GaSbCl (P-3m1)

This crystal was derived from GaBiI (P-3m1; itself made from YGaI by substitution) by replacing Bi by Sb, then replacing I by Cl.

How was it computed?
PBE+D3(BJ): plane-wave DFT (VASP), gave the structure

Computing times, on virtual CPUs of a shared server
Method | k-points | One run
PBE+D3(BJ) (VASP) | 9×9×3 | 71 s on 1 CPU
r2SCAN+rVV10 (VASP) | 9×9×3 | 6.7 min on 1 CPU
One run is the wall time to compute the 6-atom cell from scratch, at fixed geometry with those k-points, plus any analysis of its bands, orbitals and charges, which differs between methods.

A machine-learned potential finds that this structure, once disturbed, distorts and gains at least 124 meV per atom. The density of states is a broadened average over interpolated bands, and can be 20% or more from the value at the Fermi level itself.

Where are the atoms?
The crystal is trigonal (P-3m1). Its primitive cell in JSON:
{"lattice_angstrom": [[4.1099, 0.0, 0.0], [-2.0549, 3.5592, 0.0], [0.0, 0.0, 10.0606]], "species": ["Ga", "Ga", "Cl", "Cl", "Sb", "Sb"], "fractional": [[0.3333, 0.6667, 0.9434], [0.6667, 0.3333, 0.0566], [0.6667, 0.3333, 0.6316], [0.3333, 0.6667, 0.3684], [0.0, 0.0, 0.7964], [0.0, 0.0, 0.2036]]}

What does the calculation predict?
Property | PBE+D3(BJ)
Formation energy (eV/atom) | −0.193
Volume per atom (Å³) | 24.53
Density of states at E_F (states/eV per atom) | 0.33

It has no band gap in PBE+D3(BJ).